Relaxed structures: Sr2MgZn

The outermost plane of Mg on both faces of a (110) film of Sr2MgZn was replaced by Ga, In or Tl. The film has 12 atoms in its cell. They relaxed, at the in-plane lattice that an earlier step gave it.

A (110) film of Sr2MgZn, about 8 Å thick, relaxed in PBEsol:
12
Lattice="5.6265 0 0 0 7.957 0 0 0 18.6208" pbc="T T F"
Mg 2.813 3.979 6.387
Sr 0 1.968 6.495
Sr 0 5.989 6.495
Zn 2.813 0 6.961
Mg 0 0 9.31
Sr 2.813 2.104 9.31
Zn 0 3.979 9.31
Sr 2.813 5.853 9.31
Zn 2.813 0 11.66
Sr 0 1.968 12.125
Sr 0 5.989 12.125
Mg 2.813 3.979 12.234

A (110) film of Sr2MgZn, about 8 Å thick, relaxed in r2SCAN:
12
Lattice="5.6265 0 0 0 7.957 0 0 0 18.6208" pbc="T T F"
Mg 2.813 3.979 6.311
Sr 0 1.958 6.433
Sr 0 5.999 6.433
Zn 2.813 0 6.927
Mg 0 0 9.31
Sr 2.813 2.104 9.31
Zn 0 3.979 9.31
Sr 2.813 5.853 9.31
Zn 2.813 0 11.694
Sr 0 1.958 12.188
Sr 0 5.999 12.188
Mg 2.813 3.979 12.31

A (110) film of Sr2MgZn, about 8 Å thick, with Ga for the outermost Mg, relaxed in PBEsol:
12
Lattice="5.6265 0 0 0 7.957 0 0 0 18.8477" pbc="T T F"
Sr 0 2.099 6.623
Sr 0 5.858 6.623
Ga 2.813 3.979 6.753
Zn 2.813 0 7.131
Mg 0 0 9.424
Sr 2.813 2.159 9.424
Zn 0 3.979 9.424
Sr 2.813 5.798 9.424
Zn 2.813 0 11.716
Ga 2.813 3.979 12.095
Sr 0 2.099 12.225
Sr 0 5.858 12.225

A (110) film of Sr2MgZn, about 8 Å thick, with Ga for the outermost Mg, relaxed in r2SCAN:
12
Lattice="5.6265 0 0 0 7.957 0 0 0 18.8477" pbc="T T F"
Sr 0 2.097 6.554
Sr 0 5.86 6.554
Ga 2.813 3.979 6.691
Zn 2.813 0 7.099
Mg 0 0 9.424
Sr 2.813 2.16 9.424
Zn 0 3.979 9.424
Sr 2.813 5.797 9.424
Zn 2.813 0 11.748
Ga 2.813 3.979 12.157
Sr 0 2.097 12.294
Sr 0 5.86 12.294

A (110) film of Sr2MgZn, about 8 Å thick, with In for the outermost Mg, relaxed in PBEsol:
12
Lattice="5.6265 0 0 0 7.957 0 0 0 18.8477" pbc="T T F"
Sr 0 2.053 6.572
In 2.813 3.979 6.59
Sr 0 5.904 6.572
Zn 2.813 0 7.102
Mg 0 0 9.424
Sr 2.813 2.125 9.424
Zn 0 3.979 9.424
Sr 2.813 5.832 9.424
Zn 2.813 0 11.746
Sr 0 2.053 12.275
In 2.813 3.979 12.258
Sr 0 5.904 12.275

A (110) film of Sr2MgZn, about 8 Å thick, with In for the outermost Mg, relaxed in r2SCAN:
12
Lattice="5.6265 0 0 0 7.957 0 0 0 18.8477" pbc="T T F"
Sr 0 2.044 6.5
In 2.813 3.979 6.528
Sr 0 5.913 6.5
Zn 2.813 0 7.069
Mg 0 0 9.424
Sr 2.813 2.125 9.424
Zn 0 3.979 9.424
Sr 2.813 5.832 9.424
Zn 2.813 0 11.778
Sr 0 2.044 12.348
In 2.813 3.979 12.32
Sr 0 5.913 12.348

A (110) film of Sr2MgZn, about 8 Å thick, with Tl for the outermost Mg, relaxed in PBEsol:
12
Lattice="5.6265 0 0 0 7.957 0 0 0 18.8477" pbc="T T F"
Sr 0 2.05 6.58
Tl 2.813 3.979 6.577
Sr 0 5.907 6.58
Zn 2.813 0 7.106
Mg 0 0 9.424
Sr 2.813 2.12 9.424
Zn 0 3.979 9.424
Sr 2.813 5.837 9.424
Zn 2.813 0 11.742
Sr 0 2.05 12.267
Tl 2.813 3.979 12.271
Sr 0 5.907 12.267

A (110) film of Sr2MgZn, about 8 Å thick, with Tl for the outermost Mg, relaxed in r2SCAN:
12
Lattice="5.6265 0 0 0 7.957 0 0 0 18.8477" pbc="T T F"
Sr 0 2.045 6.506
Tl 2.813 3.979 6.531
Sr 0 5.912 6.506
Zn 2.813 0 7.069
Mg 0 0 9.424
Sr 2.813 2.122 9.424
Zn 0 3.979 9.424
Sr 2.813 5.835 9.424
Zn 2.813 0 11.779
Sr 0 2.045 12.342
Tl 2.813 3.979 12.317
Sr 0 5.912 12.342
